Relaxed structures: WSn3S4Se4

In WSn3S4Se4, one S atom in 8 (next to 3 Sn) was replaced by P or Cl. All runs used one cell of 24 atoms, in which the atoms and the lattice relaxed.

WSn3S4Se4 (R3m), relaxed in LDA+SOC (our DFT code):
{"group": "R3m", "cell": {"a": 7.407, "c": 17.87}, "sites": [["S", "3a", 0, 0, 0.6244], ["S", "9b", 0.0259, 0.513, 0.1187], ["Se", "3a", 0, 0, 0.1138], ["Se", "9b", 0.1685, 0.337, 0.967], ["Sn", "9b", 0.1682, 0.3364, 0.2083], ["W", "3a", 0, 0, 0.3796]]}

WSn3S4Se4 (R3m), relaxed in HSE06 (our DFT code):
{"group": "R3m", "cell": {"a": 7.575, "c": 18.153}, "sites": [["S", "3a", 0, 0, 0.6208], ["S", "9b", 0.0339, 0.517, 0.1197], ["Se", "3a", 0, 0, 0.1189], ["Se", "9b", 0.173, 0.346, 0.9653], ["Sn", "9b", 0.1681, 0.3363, 0.2084], ["W", "3a", 0, 0, 0.38]]}

WSn3S4Se4 (R3m), relaxed in HISS (our DFT code):
{"group": "R3m", "cell": {"a": 7.513, "c": 18.083}, "sites": [["S", "3a", 0, 0, 0.6204], ["S", "9b", 0.0335, 0.5167, 0.1204], ["Se", "3a", 0, 0, 0.1197], ["Se", "9b", 0.1726, 0.3453, 0.9646], ["Sn", "9b", 0.1683, 0.3366, 0.2084], ["W", "3a", 0, 0, 0.3797]]}

WSn3S4Se4 (R3m), relaxed in rev-vdW-DF2 (CP2K):
{"group": "R3m", "cell": {"a": 7.666, "c": 18.271}, "sites": [["S", "3a", 0, 0, 0.624], ["S", "9b", 0.0307, 0.5153, 0.1165], ["Se", "3a", 0, 0, 0.114], ["Se", "9b", 0.1704, 0.3408, 0.9674], ["Sn", "9b", 0.1671, 0.3342, 0.2094], ["W", "3a", 0, 0, 0.3819]]}

P substituting for S (next to 3 Sn) in WSn3S4Se4 (R3m), 1 in 8, relaxed in r2SCAN (our DFT code):
{"group": "R3m", "cell": {"a": 7.585, "c": 36.527}, "sites": [["P", "3a", 0, 0, 0.1879], ["S", "3a", 0, 0, 0.69], ["S", "9b", 0.031, 0.5155, 0.942], ["S", "9b", 0.0344, 0.5172, 0.4397], ["Se", "3a", 0, 0, 0.4402], ["Se", "3a", 0, 0, 0.9386], ["Se", "9b", 0.1711, 0.3421, 0.5163], ["Se", "9b", 0.1725, 0.3449, 0.0185], ["Sn", "9b", 0.1686, 0.3372, 0.3962], ["Sn", "9b", 0.1703, 0.3407, 0.8947], ["W", "3a", 0, 0, 0.3087], ["W", "3a", 0, 0, 0.8121]]}

P substituting for S (next to 3 Sn) in WSn3S4Se4 (R3m), 1 in 8, relaxed in PBEsol (VASP):
{"group": "R3m", "cell": {"a": 7.491, "c": 36.169}, "sites": [["P", "3a", 0, 0, 0.186], ["S", "3a", 0, 0, 0.6889], ["S", "9b", 0.0261, 0.513, 0.9423], ["S", "9b", 0.031, 0.5155, 0.4403], ["Se", "3a", 0, 0, 0.4418], ["Se", "3a", 0, 0, 0.9404], ["Se", "9b", 0.1678, 0.3356, 0.5153], ["Se", "9b", 0.1706, 0.3412, 0.0178], ["Sn", "9b", 0.1689, 0.3377, 0.3963], ["Sn", "9b", 0.1706, 0.3413, 0.895], ["W", "3a", 0, 0, 0.3087], ["W", "3a", 0, 0, 0.8129]]}

P substituting for S (next to 3 Sn) in WSn3S4Se4 (R3m), 1 in 8, relaxed in LDA+SOC (our DFT code):
{"group": "R3m", "cell": {"a": 7.391, "c": 35.853}, "sites": [["P", "3a", 0, 0, 0.1853], ["S", "3a", 0, 0, 0.6883], ["S", "9b", 0.0226, 0.5113, 0.9424], ["S", "9b", 0.0284, 0.5142, 0.4403], ["Se", "3a", 0, 0, 0.4423], ["Se", "3a", 0, 0, 0.941], ["Se", "9b", 0.0013, 0.5006, 0.1819], ["Se", "9b", 0.1691, 0.3382, 0.0177], ["Sn", "9b", 0.1689, 0.3378, 0.3963], ["Sn", "9b", 0.1706, 0.3413, 0.8951], ["W", "3a", 0, 0, 0.3088], ["W", "3a", 0, 0, 0.8132]]}

P substituting for S (next to 3 Sn) in WSn3S4Se4 (R3m), 1 in 8, relaxed in HSE06 (our DFT code):
{"group": "R3m", "cell": {"a": 7.575, "c": 36.45}, "sites": [["P", "3a", 0, 0, 0.8116], ["S", "3a", 0, 0, 0.3098], ["S", "9b", 0.1821, 0.3642, 0.3908], ["S", "9b", 0.1849, 0.3697, 0.8939], ["Se", "3a", 0, 0, 0.0611], ["Se", "3a", 0, 0, 0.5605], ["Se", "9b", 0.0097, 0.5049, 0.8174], ["Se", "9b", 0.0137, 0.5069, 0.3146], ["Sn", "9b", 0.0046, 0.5023, 0.9372], ["Sn", "9b", 0.006, 0.503, 0.4387], ["W", "3a", 0, 0, 0.1874], ["W", "3a", 0, 0, 0.692]]}

P substituting for S (next to 3 Sn) in WSn3S4Se4 (R3m), 1 in 8, relaxed in HISS (our DFT code):
{"group": "R3m", "cell": {"a": 7.525, "c": 36.331}, "sites": [["P", "3a", 0, 0, 0.8104], ["S", "3a", 0, 0, 0.3098], ["S", "9b", 0.1817, 0.3634, 0.3906], ["S", "9b", 0.1847, 0.3695, 0.8944], ["Se", "3a", 0, 0, 0.0609], ["Se", "3a", 0, 0, 0.5611], ["Se", "9b", 0.0097, 0.5048, 0.8169], ["Se", "9b", 0.0131, 0.5065, 0.3144], ["Sn", "9b", 0.0038, 0.5019, 0.4389], ["Sn", "9b", 0.0048, 0.5024, 0.9374], ["W", "3a", 0, 0, 0.1879], ["W", "3a", 0, 0, 0.6924]]}

P substituting for S (next to 3 Sn) in WSn3S4Se4 (R3m), 1 in 8, relaxed in rev-vdW-DF2 (CP2K):
{"group": "R3m", "cell": {"a": 7.662, "c": 36.64}, "sites": [["P", "3a", 0, 0, 0.814], ["S", "3a", 0, 0, 0.3114], ["S", "9b", 0.1806, 0.3611, 0.3895], ["S", "9b", 0.1833, 0.3667, 0.8923], ["Se", "3a", 0, 0, 0.0586], ["Se", "3a", 0, 0, 0.558], ["Se", "9b", 0.0043, 0.5021, 0.8182], ["Se", "9b", 0.0081, 0.504, 0.3157], ["Sn", "9b", 0.0023, 0.5012, 0.9375], ["Sn", "9b", 0.0048, 0.5024, 0.4393], ["W", "3a", 0, 0, 0.1882], ["W", "3a", 0, 0, 0.6925]]}

Cl substituting for S (next to 3 Sn) in WSn3S4Se4 (R3m), 1 in 8, relaxed in r2SCAN (our DFT code):
{"group": "R3m", "cell": {"a": 7.662, "c": 36.389}, "sites": [["Cl", "3a", 0, 0, 0.1846], ["S", "3a", 0, 0, 0.6889], ["S", "9b", 0.0359, 0.518, 0.941], ["S", "9b", 0.0366, 0.5183, 0.4385], ["Se", "3a", 0, 0, 0.4389], ["Se", "3a", 0, 0, 0.9439], ["Se", "9b", 0.1738, 0.3477, 0.5153], ["Se", "9b", 0.1746, 0.3492, 0.0186], ["Sn", "9b", 0.0103, 0.5051, 0.5645], ["Sn", "9b", 0.1703, 0.3407, 0.3959], ["W", "3a", 0, 0, 0.3083], ["W", "3a", 0, 0, 0.8134]]}

Cl substituting for S (next to 3 Sn) in WSn3S4Se4 (R3m), 1 in 8, relaxed in PBEsol (VASP):
{"group": "R3m", "cell": {"a": 7.584, "c": 36.049}, "sites": [["Cl", "3a", 0, 0, 0.8157], ["S", "3a", 0, 0, 0.3121], ["S", "9b", 0.1825, 0.365, 0.392], ["S", "9b", 0.1839, 0.3677, 0.8943], ["Se", "3a", 0, 0, 0.0542], ["Se", "3a", 0, 0, 0.5597], ["Se", "9b", 0.0091, 0.5045, 0.8186], ["Se", "9b", 0.0127, 0.5064, 0.3155], ["Sn", "9b", 0.0077, 0.5038, 0.9375], ["Sn", "9b", 0.1722, 0.3443, 0.7688], ["W", "3a", 0, 0, 0.1865], ["W", "3a", 0, 0, 0.6919]]}

Cl substituting for S (next to 3 Sn) in WSn3S4Se4 (R3m), 1 in 8, relaxed in LDA+SOC (our DFT code):
{"group": "R3m", "cell": {"a": 7.473, "c": 35.767}, "sites": [["Cl", "3a", 0, 0, 0.1836], ["S", "3a", 0, 0, 0.6874], ["S", "9b", 0.0285, 0.5143, 0.9414], ["S", "9b", 0.0313, 0.5157, 0.4392], ["Se", "3a", 0, 0, 0.441], ["Se", "3a", 0, 0, 0.9461], ["Se", "9b", 0.1693, 0.3387, 0.5147], ["Se", "9b", 0.1714, 0.3427, 0.0178], ["Sn", "9b", 0.0105, 0.5052, 0.5644], ["Sn", "9b", 0.1703, 0.3407, 0.3959], ["W", "3a", 0, 0, 0.3082], ["W", "3a", 0, 0, 0.8136]]}

Cl substituting for S (next to 3 Sn) in WSn3S4Se4 (R3m), 1 in 8, relaxed in HSE06 (our DFT code):
{"group": "R3m", "cell": {"a": 7.667, "c": 36.304}, "sites": [["Cl", "3a", 0, 0, 0.1847], ["S", "3a", 0, 0, 0.6892], ["S", "9b", 0.0367, 0.5184, 0.9416], ["S", "9b", 0.039, 0.5195, 0.4382], ["Se", "3a", 0, 0, 0.4384], ["Se", "3a", 0, 0, 0.9443], ["Se", "9b", 0.1745, 0.349, 0.5147], ["Se", "9b", 0.1759, 0.3518, 0.0189], ["Sn", "9b", 0.0113, 0.5057, 0.5646], ["Sn", "9b", 0.1707, 0.3413, 0.3959], ["W", "3a", 0, 0, 0.3077], ["W", "3a", 0, 0, 0.8141]]}

Cl substituting for S (next to 3 Sn) in WSn3S4Se4 (R3m), 1 in 8, relaxed in HISS (our DFT code):
{"group": "R3m", "cell": {"a": 7.608, "c": 36.162}, "sites": [["Cl", "3a", 0, 0, 0.1847], ["S", "3a", 0, 0, 0.6896], ["S", "9b", 0.0368, 0.5184, 0.9412], ["S", "9b", 0.0385, 0.5192, 0.4379], ["Se", "3a", 0, 0, 0.4383], ["Se", "3a", 0, 0, 0.9441], ["Se", "9b", 0.1744, 0.3488, 0.5151], ["Se", "9b", 0.1755, 0.3511, 0.0191], ["Sn", "9b", 0.0115, 0.5057, 0.5646], ["Sn", "9b", 0.1704, 0.3408, 0.396], ["W", "3a", 0, 0, 0.3078], ["W", "3a", 0, 0, 0.8139]]}

Cl substituting for S (next to 3 Sn) in WSn3S4Se4 (R3m), 1 in 8, relaxed in rev-vdW-DF2 (CP2K):
{"group": "R3m", "cell": {"a": 7.735, "c": 36.589}, "sites": [["Cl", "3a", 0, 0, 0.8179], ["S", "3a", 0, 0, 0.3125], ["S", "9b", 0.1827, 0.3655, 0.3899], ["S", "9b", 0.1846, 0.3693, 0.8938], ["Se", "3a", 0, 0, 0.0546], ["Se", "3a", 0, 0, 0.5594], ["Se", "9b", 0.0094, 0.5047, 0.8198], ["Se", "9b", 0.0132, 0.5066, 0.3152], ["Sn", "9b", 0.0071, 0.5036, 0.9374], ["Sn", "9b", 0.1719, 0.3439, 0.7695], ["W", "3a", 0, 0, 0.1862], ["W", "3a", 0, 0, 0.6928]]}
